Relaxed structures: Cd3HgZn2Te6

In Cd3HgZn2Te6, one Te atom in 12 (next to 1 Cd and 3 Zn) was replaced by P, Cl or Sb. All runs used one cell of 24 atoms, in which the atoms and the lattice relaxed.

Cd3HgZn2Te6 (Pm), relaxed in r2SCAN:
{"group": "Pm", "cell": {"a": 7.86, "b": 4.522, "c": 11.109, "beta": 90.12}, "sites": [["Cd", "1a", 0.6726, 0, 0.6562], ["Cd", "1b", 0.159, 0.5, 0.6741], ["Cd", "1b", 0.5053, 0.5, 0.9995], ["Hg", "1a", 0.3328, 0, 0.3346], ["Te", "1a", 0.3206, 0, 0.0791], ["Te", "1a", 0.6834, 0, 0.4016], ["Te", "1a", 0.9945, 0, 0.7694], ["Te", "1b", 0.1491, 0.5, 0.4192], ["Te", "1b", 0.5019, 0.5, 0.7447], ["Te", "1b", 0.8467, 0.5, 0.087], ["Zn", "1a", 0.9975, 0, 0.0085], ["Zn", "1b", 0.8367, 0.5, 0.3261]]}

Cd3HgZn2Te6 (Pm), relaxed in PBEsol:
{"group": "Pm", "cell": {"a": 7.783, "b": 4.482, "c": 11.002, "beta": 90.11}, "sites": [["Cd", "1a", 0.6727, 0, 0.6564], ["Cd", "1b", 0.1592, 0.5, 0.6738], ["Cd", "1b", 0.5053, 0.5, 0.9994], ["Hg", "1a", 0.3326, 0, 0.3345], ["Te", "1a", 0.321, 0, 0.079], ["Te", "1a", 0.6829, 0, 0.4019], ["Te", "1a", 0.9948, 0, 0.769], ["Te", "1b", 0.1495, 0.5, 0.4191], ["Te", "1b", 0.5021, 0.5, 0.7448], ["Te", "1b", 0.8464, 0.5, 0.0869], ["Zn", "1a", 0.9972, 0, 0.0085], ["Zn", "1b", 0.8363, 0.5, 0.3266]]}

P substituting for Te (next to 1 Cd and 3 Zn) in Cd3HgZn2Te6 (Pm), 1 in 12, relaxed in r2SCAN:
24
Lattice="0 -8.893 0 7.7728 -4.4465 -0.0215 -0.0303 4.4465 11.0537" pbc="T T T"
Te 0.06 -4.428 2.478
Te 0.06 -0.018 2.478
Te 3.857 -2.223 2.738
Te 3.867 -6.67 2.788
Cd 6.542 -11.116 3.537
Cd 6.547 -6.67 3.607
Cd 2.53 -4.437 3.832
Cd 2.53 -0.01 3.832
Te 6.589 -6.67 6.415
Te 6.639 -2.223 6.38
Te 2.426 -4.475 6.641
Te 2.426 0.029 6.641
Hg 5.157 -4.405 7.41
Hg 5.157 -0.042 7.41
Zn 1.268 -2.223 7.487
Zn 1.224 2.223 7.738
Te 1.125 -2.223 10.108
P 1.136 2.223 10.054
Te 5.276 -4.489 10.204
Te 5.276 0.042 10.204
Zn 0.131 0.251 10.845
Zn 0.131 4.196 10.845
Cd 3.518 2.223 10.924
Cd 3.804 -2.223 10.995

P substituting for Te (next to 1 Cd and 3 Zn) in Cd3HgZn2Te6 (Pm), 1 in 12, relaxed in PBEsol:
24
Lattice="0 -8.8112 0 7.6934 -4.4056 -0.0294 -0.0415 4.4056 10.9471" pbc="T T T"
Te 0.049 -4.39 2.454
Te 0.049 -0.016 2.454
Te 3.809 -2.203 2.707
Te 3.819 -6.608 2.752
Cd 6.468 -11.014 3.506
Cd 6.474 -6.608 3.565
Cd 2.497 -4.396 3.791
Cd 2.497 -0.009 3.791
Te 6.513 -6.608 6.344
Te 6.564 -2.203 6.315
Te 2.395 -4.436 6.571
Te 2.395 0.031 6.571
Hg 5.101 -4.368 7.33
Hg 5.101 -0.038 7.33
Zn 1.251 -2.203 7.411
Zn 1.214 2.203 7.654
Te 1.099 -2.203 10.016
P 1.12 2.203 9.958
Te 5.21 -4.451 10.104
Te 5.21 0.046 10.104
Zn 0.12 0.242 10.74
Zn 0.12 4.164 10.74
Cd 3.48 2.203 10.82
Cd 3.757 -2.203 10.883

Cl substituting for Te (next to 1 Cd and 3 Zn) in Cd3HgZn2Te6 (Pm), 1 in 12, relaxed in r2SCAN:
24
Lattice="0 -9.127 0 7.8828 -4.5635 0.0042 0.0054 4.5635 11.0694" pbc="T T T"
Cd 3.974 -6.845 0.065
Te 0.065 -4.552 2.556
Te 0.065 -0.012 2.556
Te 3.925 -2.282 2.835
Te 3.929 -6.845 2.879
Cd 6.648 -11.409 3.627
Cd 6.638 -6.845 3.616
Cd 2.596 -4.557 3.839
Cd 2.596 -0.007 3.839
Te 6.727 -6.845 6.441
Te 6.763 -2.282 6.474
Te 2.481 -4.577 6.673
Te 2.481 0.013 6.673
Hg 5.265 -9.139 7.267
Hg 5.265 -4.551 7.267
Zn 1.29 -2.282 7.427
Zn 1.307 2.282 7.512
Cl 1.263 2.282 9.951
Te 1.282 -2.282 10.099
Te 5.333 -4.57 10.162
Te 5.333 0.007 10.162
Zn 7.792 -8.915 11.024
Zn 7.792 -4.776 11.024
Cd 3.86 2.282 11.055

Cl substituting for Te (next to 1 Cd and 3 Zn) in Cd3HgZn2Te6 (Pm), 1 in 12, relaxed in PBEsol:
24
Lattice="0 -9.0184 0 7.8016 -4.5092 0.0121 0.0164 4.5092 10.9495" pbc="T T T"
Cd 3.86 -2.255 0.02
Cd 3.909 -6.764 0.051
Te 0.07 -4.493 2.518
Te 0.07 -0.016 2.518
Te 3.896 -6.764 2.839
Te 3.879 -2.255 2.83
Cd 6.585 -11.273 3.566
Cd 6.576 -6.764 3.584
Cd 2.561 -4.517 3.804
Cd 2.561 0.008 3.804
Te 6.66 -6.764 6.378
Te 6.675 -2.255 6.393
Te 2.461 -4.53 6.609
Te 2.461 0.02 6.609
Hg 5.213 -9.023 7.213
Hg 5.213 -4.504 7.213
Zn 1.29 -2.255 7.353
Zn 1.274 2.255 7.436
Cl 1.191 2.255 9.9
Te 1.27 -2.255 9.993
Te 5.299 -4.508 10.059
Te 5.299 -0.002 10.059
Zn 7.78 -8.907 10.87
Zn 7.78 -4.621 10.87

Sb substituting for Te (next to 1 Cd and 3 Zn) in Cd3HgZn2Te6 (Pm), 1 in 12, relaxed in r2SCAN:
24
Lattice="0 -9.0403 0 7.7948 -4.5202 0.0082 0.0117 4.5202 11.1693" pbc="T T T"
Te 0.035 -4.529 2.571
Te 0.035 0.009 2.571
Te 3.884 -6.78 2.831
Te 3.892 -2.26 2.829
Cd 6.564 -11.3 3.678
Cd 6.566 -6.78 3.665
Cd 2.556 -4.515 3.84
Cd 2.556 -0.005 3.84
Te 6.63 -6.78 6.5
Te 6.63 -2.26 6.492
Te 2.468 -4.52 6.663
Te 2.468 0 6.663
Hg 5.195 -4.512 7.466
Zn 1.289 -2.26 7.531
Hg 5.195 -0.008 7.466
Zn 1.271 2.26 7.594
Te 1.204 -2.26 10.194
Sb 1.177 2.26 10.17
Te 5.323 -4.538 10.295
Te 5.323 0.018 10.295
Zn 0.101 -4.562 11.072
Zn 0.101 0.042 11.072
Cd 3.88 -2.26 11.158
Cd 3.784 2.26 11.167

Sb substituting for Te (next to 1 Cd and 3 Zn) in Cd3HgZn2Te6 (Pm), 1 in 12, relaxed in PBEsol:
24
Lattice="0 -8.9578 0 7.7148 -4.4789 0.0041 0.0059 4.4789 11.0619" pbc="T T T"
Te 0.028 -4.489 2.55
Te 0.028 0.01 2.55
Te 3.837 -6.718 2.798
Te 3.847 -2.239 2.795
Cd 6.491 -11.197 3.647
Cd 6.493 -6.718 3.627
Cd 2.527 -4.472 3.8
Cd 2.527 -0.007 3.8
Te 6.554 -6.718 6.432
Te 6.559 -2.239 6.431
Te 2.442 -4.48 6.594
Te 2.442 0.001 6.594
Hg 5.142 -4.471 7.394
Hg 5.142 -0.008 7.394
Zn 1.275 -2.239 7.456
Zn 1.266 2.239 7.511
Te 1.185 -2.239 10.097
Sb 1.161 2.239 10.073
Te 5.26 -4.498 10.196
Te 5.26 0.019 10.196
Zn 0.095 -4.518 10.967
Cd 3.836 -2.239 11.047
Zn 0.095 0.039 10.967
Cd 3.744 2.239 11.055
